Relaxed structures: In3GaN4

In In3GaN4, every N atom was replaced by P or Sb. Each began in the structure of In3GaN4, and the atoms and the lattice relaxed within its symmetry.

In3GaN4 (R-3m), relaxed in HISS:
{"group": "R-3m", "cell": {"a": 3.183, "c": 31.266}, "sites": [["Ga", "3a", 0, 0, 0], ["In", "3b", 0, 0, 0.5], ["In", "6c", 0, 0, 0.2527], ["N", "6c", 0, 0, 0.1236], ["N", "6c", 0, 0, 0.3702]]}

In3GaP4 (R-3m), unstable to distortion according to a learned potential, relaxed in PBEsol:
{"group": "R-3m", "cell": {"a": 3.801, "c": 37.091}, "sites": [["Ga", "3a", 0, 0, 0], ["In", "3b", 0, 0, 0.5], ["In", "6c", 0, 0, 0.2526], ["P", "6c", 0, 0, 0.1237], ["P", "6c", 0, 0, 0.37]]}

In3GaP4 (R-3m), unstable to distortion according to a learned potential, relaxed in HISS:
{"group": "R-3m", "cell": {"a": 3.79, "c": 37.211}, "sites": [["Ga", "3a", 0, 0, 0], ["In", "3b", 0, 0, 0.5], ["In", "6c", 0, 0, 0.2522], ["P", "6c", 0, 0, 0.1239], ["P", "6c", 0, 0, 0.3704]]}

In3GaP4 (R-3m), unstable to distortion according to a learned potential, relaxed in HSE06:
{"group": "R-3m", "cell": {"a": 3.809, "c": 37.404}, "sites": [["Ga", "3a", 0, 0, 0], ["In", "3b", 0, 0, 0.5], ["In", "6c", 0, 0, 0.2524], ["P", "6c", 0, 0, 0.1239], ["P", "6c", 0, 0, 0.3703]]}

In3GaSb4 (R-3m), unstable to distortion according to a learned potential, relaxed in HISS:
{"group": "R-3m", "cell": {"a": 4.241, "c": 40.917}, "sites": [["Ga", "3a", 0, 0, 0], ["In", "3b", 0, 0, 0.5], ["In", "6c", 0, 0, 0.252], ["Sb", "6c", 0, 0, 0.1236], ["Sb", "6c", 0, 0, 0.3703]]}

In3GaSb4 (R-3m), unstable to distortion according to a learned potential, relaxed in HSE06:
{"group": "R-3m", "cell": {"a": 4.262, "c": 40.979}, "sites": [["Ga", "3a", 0, 0, 0], ["In", "3b", 0, 0, 0.5], ["In", "6c", 0, 0, 0.2522], ["Sb", "6c", 0, 0, 0.1236], ["Sb", "6c", 0, 0, 0.3702]]}
